Relaxed structures: AsSBr

In AsSBr, a fraction x of the S atoms was replaced by Se. Every composition used one cell of 12 atoms with 4 of these sites, and the atoms and the lattice relaxed.

AsSBr (P21/m), relaxed in rVV10 (our DFT code):
{"group": "P2_1/m", "cell": {"a": 6.157, "b": 3.773, "c": 6.694, "beta": 91.76}, "sites": [["As", "2e", 0.4986, 0.75, 0.7823], ["Br", "2e", 0.2172, 0.75, 0.3905], ["S", "2e", 0.2719, 0.25, 0.924]]}

AsSBr (P21/m), relaxed in BEEF-vdW (VASP):
{"group": "P2_1/m", "cell": {"a": 6.647, "b": 3.791, "c": 6.772, "beta": 91.62}, "sites": [["As", "2e", 0.4922, 0.25, 0.213], ["Br", "2e", 0.2329, 0.75, 0.3787], ["S", "2e", 0.2947, 0.25, 0.9232]]}

AsSBr (P21/m), relaxed in LDA (CP2K):
{"group": "P2_1/m", "cell": {"a": 6.091, "b": 3.644, "c": 6.419, "beta": 92.02}, "sites": [["As", "2e", 0.496, 0.75, 0.7787], ["Br", "2e", 0.2188, 0.75, 0.3938], ["S", "2e", 0.2718, 0.25, 0.9198]]}

As4SeS3Br4 (Cm), relaxed in rVV10 (our DFT code):
{"group": "Cm", "cell": {"a": 12.363, "b": 7.587, "c": 9.007, "beta": 131.74}, "sites": [["As", "2a", 0.2261, 0, 0.2138], ["As", "2a", 0.2397, 0.5, 0.2262], ["As", "4b", 0.0156, 0.2485, 0.7816], ["Br", "2a", 0.2807, 0.5, 0.5975], ["Br", "2a", 0.2906, 0, 0.6142], ["Br", "4b", 0.4609, 0.2536, 0.3941], ["S", "2a", 0.1991, 0, 0.9253], ["S", "4b", 0.0495, 0.2493, 0.0761], ["Se", "2a", 0.2117, 0.5, 0.9194]]}

As4SeS3Br4 (Cm), relaxed in r2SCAN+D3(BJ) (our DFT code):
{"group": "Cm", "cell": {"a": 12.436, "b": 7.552, "c": 9.116, "beta": 132.39}, "sites": [["As", "2a", 0.2071, 0, 0.1963], ["As", "2a", 0.2655, 0.5, 0.236], ["As", "4b", 0.0132, 0.2496, 0.7871], ["Br", "2a", 0.2831, 0.5, 0.5916], ["Br", "2a", 0.3042, 0, 0.6451], ["Br", "4b", 0.4587, 0.2655, 0.3852], ["S", "2a", 0.1955, 0, 0.9342], ["S", "4b", 0.0465, 0.2418, 0.0664], ["Se", "2a", 0.2078, 0.5, 0.9195]]}

As4SeS3Br4 (Cm), relaxed in BEEF-vdW (VASP):
{"group": "Cm", "cell": {"a": 13.275, "b": 7.76, "c": 9.549, "beta": 133.02}, "sites": [["As", "2a", 0.201, 0, 0.1877], ["As", "2a", 0.2723, 0.5, 0.2371], ["As", "4b", 0.0137, 0.2488, 0.7928], ["Br", "2a", 0.294, 0.5, 0.596], ["Br", "2a", 0.3149, 0, 0.6546], ["Br", "4b", 0.4512, 0.2687, 0.3787], ["S", "2a", 0.1863, 0, 0.9316], ["S", "4b", 0.0504, 0.2382, 0.0654], ["Se", "2a", 0.2009, 0.5, 0.9192]]}

As4SeS3Br4 (Cm), relaxed in LDA (CP2K):
{"group": "Cm", "cell": {"a": 12.209, "b": 7.329, "c": 8.751, "beta": 132.48}, "sites": [["As", "2a", 0.231, 0, 0.2203], ["As", "2a", 0.235, 0.5, 0.2253], ["As", "4b", 0.0152, 0.2478, 0.7779], ["Br", "2a", 0.2829, 0.5, 0.6004], ["Br", "2a", 0.2877, 0, 0.6054], ["Br", "4b", 0.4617, 0.2505, 0.3975], ["S", "2a", 0.1975, 0, 0.9205], ["S", "4b", 0.0509, 0.2508, 0.0796], ["Se", "2a", 0.2103, 0.5, 0.918]]}

As2SeSBr2 (Pm), relaxed in rVV10 (our DFT code):
{"group": "Pm", "cell": {"a": 6.203, "b": 3.812, "c": 6.742, "beta": 91.4}, "sites": [["As", "1a", 0.5082, 0, 0.2226], ["As", "1b", 0.5009, 0.5, 0.7802], ["Br", "1a", 0.7865, 0, 0.6024], ["Br", "1b", 0.2275, 0.5, 0.3971], ["S", "1b", 0.726, 0.5, 0.0765], ["Se", "1a", 0.2509, 0, 0.9213]]}

As2SeSBr2 (Pm), relaxed in r2SCAN+D3(BJ) (our DFT code):
{"group": "Pm", "cell": {"a": 6.321, "b": 3.747, "c": 6.604, "beta": 90.78}, "sites": [["As", "1a", 0.4997, 0, 0.2209], ["As", "1b", 0.5086, 0.5, 0.7798], ["Br", "1a", 0.7842, 0, 0.6102], ["Br", "1b", 0.2292, 0.5, 0.3926], ["S", "1b", 0.714, 0.5, 0.0754], ["Se", "1a", 0.2642, 0, 0.9211]]}

As2SeSBr2 (Pm), relaxed in BEEF-vdW (VASP):
{"group": "Pm", "cell": {"a": 6.732, "b": 3.828, "c": 6.789, "beta": 91.51}, "sites": [["As", "1a", 0.4983, 0, 0.2183], ["As", "1b", 0.5102, 0.5, 0.7828], ["Br", "1a", 0.7707, 0, 0.6151], ["Br", "1b", 0.2428, 0.5, 0.3877], ["S", "1b", 0.7015, 0.5, 0.0782], ["Se", "1a", 0.2765, 0, 0.918]]}

As2SeSBr2 (Pm), relaxed in LDA (CP2K):
{"group": "Pm", "cell": {"a": 6.106, "b": 3.688, "c": 6.495, "beta": 91.43}, "sites": [["As", "1a", 0.5099, 0, 0.2242], ["As", "1b", 0.4989, 0.5, 0.7772], ["Br", "1a", 0.7839, 0, 0.6003], ["Br", "1b", 0.2292, 0.5, 0.4006], ["S", "1b", 0.7274, 0.5, 0.0786], ["Se", "1a", 0.2508, 0, 0.9192]]}

As4Se3SBr4 (Cm), relaxed in rVV10 (our DFT code):
{"group": "Cm", "cell": {"a": 12.467, "b": 7.665, "c": 9.08, "beta": 131.86}, "sites": [["As", "2a", 0.2323, 0.5, 0.2187], ["As", "2a", 0.2383, 0, 0.2266], ["As", "4b", 0.0162, 0.2523, 0.7758], ["Br", "2a", 0.2848, 0, 0.5979], ["Br", "2a", 0.291, 0.5, 0.6036], ["Br", "4b", 0.4659, 0.2488, 0.3997], ["S", "2a", 0.1967, 0.5, 0.9222], ["Se", "2a", 0.21, 0, 0.9197], ["Se", "4b", 0.0414, 0.2487, 0.0801]]}

As4Se3SBr4 (Cm), relaxed in r2SCAN+D3(BJ) (our DFT code):
{"group": "Cm", "cell": {"a": 12.708, "b": 7.53, "c": 9.095, "beta": 133.34}, "sites": [["As", "2a", 0.2345, 0.5, 0.2176], ["As", "2a", 0.2441, 0, 0.2278], ["As", "4b", 0.0125, 0.2519, 0.7767], ["Br", "2a", 0.2879, 0, 0.6016], ["Br", "2a", 0.2947, 0.5, 0.6098], ["Br", "4b", 0.4616, 0.2478, 0.3935], ["S", "2a", 0.191, 0.5, 0.9228], ["Se", "2a", 0.203, 0, 0.919], ["Se", "4b", 0.0483, 0.2489, 0.0806]]}

As4Se3SBr4 (Cm), relaxed in BEEF-vdW (VASP):
{"group": "Cm", "cell": {"a": 13.569, "b": 7.699, "c": 9.467, "beta": 134.04}, "sites": [["As", "2a", 0.2311, 0.5, 0.2124], ["As", "2a", 0.2466, 0, 0.2274], ["As", "4b", 0.0129, 0.2517, 0.7794], ["Br", "2a", 0.2966, 0, 0.6044], ["Br", "2a", 0.3051, 0.5, 0.6175], ["Br", "4b", 0.4522, 0.2449, 0.3883], ["S", "2a", 0.1829, 0.5, 0.9204], ["Se", "2a", 0.1949, 0, 0.9156], ["Se", "4b", 0.0562, 0.2494, 0.0835]]}

As4Se3SBr4 (Cm), relaxed in LDA (CP2K):
{"group": "Cm", "cell": {"a": 12.252, "b": 7.418, "c": 8.836, "beta": 132.4}, "sites": [["As", "2a", 0.2337, 0.5, 0.2222], ["As", "2a", 0.2378, 0, 0.2277], ["As", "4b", 0.0162, 0.2526, 0.7745], ["Br", "2a", 0.2855, 0, 0.5966], ["Br", "2a", 0.2895, 0.5, 0.5987], ["Br", "4b", 0.4655, 0.2495, 0.4018], ["S", "2a", 0.1965, 0.5, 0.92], ["Se", "2a", 0.2097, 0, 0.9186], ["Se", "4b", 0.0419, 0.2488, 0.0818]]}

AsSeBr (P21/m), relaxed in HSE06+D3 (VASP):
{"group": "P2_1/m", "cell": {"a": 6.482, "b": 3.78, "c": 6.666, "beta": 91.52}, "sites": [["As", "2e", 0.4949, 0.25, 0.2239], ["Br", "2e", 0.2308, 0.75, 0.3882], ["Se", "2e", 0.2753, 0.25, 0.918]]}

AsSeBr (P21/m), relaxed in rVV10 (our DFT code):
{"group": "P2_1/m", "cell": {"a": 6.248, "b": 3.855, "c": 6.791, "beta": 91.49}, "sites": [["As", "2e", 0.4946, 0.75, 0.7744], ["Br", "2e", 0.2224, 0.75, 0.4013], ["Se", "2e", 0.2538, 0.25, 0.9191]]}

AsSeBr (P21/m), relaxed in BEEF-vdW (VASP):
{"group": "P2_1/m", "cell": {"a": 6.814, "b": 3.867, "c": 6.832, "beta": 92.05}, "sites": [["As", "2e", 0.2233, 0.25, 0.496], ["Br", "2e", 0.3903, 0.75, 0.2385], ["Se", "2e", 0.0855, 0.75, 0.7185]]}

AsSeBr (P21/m), relaxed in LDA (CP2K):
{"group": "P2_1/m", "cell": {"a": 6.134, "b": 3.734, "c": 6.56, "beta": 91.44}, "sites": [["As", "2e", 0.4941, 0.75, 0.7731], ["Br", "2e", 0.2249, 0.75, 0.4035], ["Se", "2e", 0.253, 0.25, 0.9178]]}
